Relaxed structures: MoRu3Cu2

The amount of Au in MoRu3Cu2 was varied, by putting it in place of one Ru atom (next to 3 Cu, 3 Mo and 6 Ru) in cells of 24 and 12 atoms. In each cell the atoms and the lattice relaxed.

MoRu3Cu2 (P-6m2), relaxed in r2SCAN (VASP):
{"group": "P-6m2", "cell": {"a": 2.706, "c": 12.79}, "sites": [["Cu", "2g", 0, 0, 0.3364], ["Mo", "1a", 0, 0, 0], ["Ru", "1d", "1/3", "2/3", 0.5], ["Ru", "2h", "1/3", "2/3", 0.1683]]}

MoRu3Cu2 (P-6m2), relaxed in PBEsol (VASP):
{"group": "P-6m2", "cell": {"a": 2.689, "c": 12.727}, "sites": [["Cu", "2g", 0, 0, 0.3363], ["Mo", "1a", 0, 0, 0], ["Ru", "1d", "1/3", "2/3", 0.5], ["Ru", "2h", "1/3", "2/3", 0.1685]]}

MoRu3Cu2 (P-6m2), relaxed in LDA (Quantum ESPRESSO):
{"group": "P-6m2", "cell": {"a": 2.67, "c": 12.592}, "sites": [["Cu", "2g", 0, 0, 0.3366], ["Mo", "1a", 0, 0, 0], ["Ru", "1d", "1/3", "2/3", 0.5], ["Ru", "2h", "1/3", "2/3", 0.1694]]}

Au substituting for Ru (next to 3 Cu, 3 Mo and 6 Ru) in MoRu3Cu2 (P-6m2), 8.33% Au, relaxed in r2SCAN (VASP):
{"group": "P3m1", "cell": {"a": 5.433, "c": 12.832}, "sites": [["Au", "1a", 0, 0, 0.1787], ["Cu", "1b", "1/3", "2/3", 0.3326], ["Cu", "1b", "1/3", "2/3", 0.6675], ["Cu", "3d", 0.3365, 0.1683, 0.6626], ["Cu", "3d", 0.3465, 0.1732, 0.3405], ["Mo", "1b", "1/3", "2/3", 0.9967], ["Mo", "3d", 0.3341, 0.167, 0.9964], ["Ru", "1a", 0, 0, 0.5006], ["Ru", "1a", 0, 0, 0.8286], ["Ru", "3d", 0.0131, 0.5065, 0.5011], ["Ru", "3d", 0.501, 0.002, 0.1655], ["Ru", "3d", 0.5012, 0.0024, 0.8324]]}

Au substituting for Ru (next to 3 Cu, 3 Mo and 6 Ru) in MoRu3Cu2 (P-6m2), 8.33% Au, relaxed in PBEsol (VASP):
{"group": "P3m1", "cell": {"a": 5.397, "c": 12.768}, "sites": [["Au", "1a", 0, 0, 0.1775], ["Cu", "1b", "1/3", "2/3", 0.3334], ["Cu", "1b", "1/3", "2/3", 0.6668], ["Cu", "3d", 0.3351, 0.1676, 0.663], ["Cu", "3d", 0.3446, 0.1723, 0.34], ["Mo", "1b", "1/3", "2/3", 0.9969], ["Mo", "3d", 0.3345, 0.1673, 0.9965], ["Ru", "1a", 0, 0, 0.5006], ["Ru", "1a", 0, 0, 0.8289], ["Ru", "3d", 0.0104, 0.5052, 0.5011], ["Ru", "3d", 0.5008, 0.0016, 0.166], ["Ru", "3d", 0.5008, 0.0017, 0.8321]]}

Au substituting for Ru (next to 3 Cu, 3 Mo and 6 Ru) in MoRu3Cu2 (P-6m2), 16.7% Au, relaxed in r2SCAN (VASP):
12
Lattice="2.7216 0 0 -1.3608 2.3569 0 0 0 25.8947" pbc="T T T"
Au 0 1.571 2.262
Cu 0 0 4.526
Ru 0 1.571 6.605
Cu 0 0 8.691
Ru 0 1.571 10.834
Mo 0 0 12.977
Ru 0 1.571 15.121
Cu 0 0 17.263
Ru 0 1.571 19.347
Cu 0 0 21.429
Ru 0 1.571 23.593
Mo 0 0 25.668

Au substituting for Ru (next to 3 Cu, 3 Mo and 6 Ru) in MoRu3Cu2 (P-6m2), 16.7% Au, relaxed in PBEsol (VASP):
12
Lattice="2.7039 0 0 -1.3519 2.3416 0 0 0 25.7403" pbc="T T T"
Au 0 1.561 2.238
Cu 0 0 4.487
Ru 0 1.561 6.557
Cu 0 0 8.634
Ru 0 1.561 10.762
Mo 0 0 12.899
Ru 0 1.561 15.036
Cu 0 0 17.163
Ru 0 1.561 19.238
Cu 0 0 21.311
Ru 0 1.561 23.459
Mo 0 0 25.528

Au substituting for Ru (next to 3 Cu, 3 Mo and 6 Ru) in MoRu3Cu2 (P-6m2), 16.7% Au, relaxed in LDA (Quantum ESPRESSO):
12
Lattice="2.6845 0 0 -1.3423 2.3248 0 0 0 25.4454" pbc="T T T"
Au 0 1.55 2.222
Cu 0 0 4.438
Ru 0 1.55 6.481
Cu 0 0 8.53
Ru 0 1.55 10.626
Mo 0 0 12.751
Ru 0 1.55 14.876
Cu 0 0 16.972
Ru 0 1.55 19.018
Cu 0 0 21.063
Ru 0 1.55 23.181
Mo 0 0 25.238
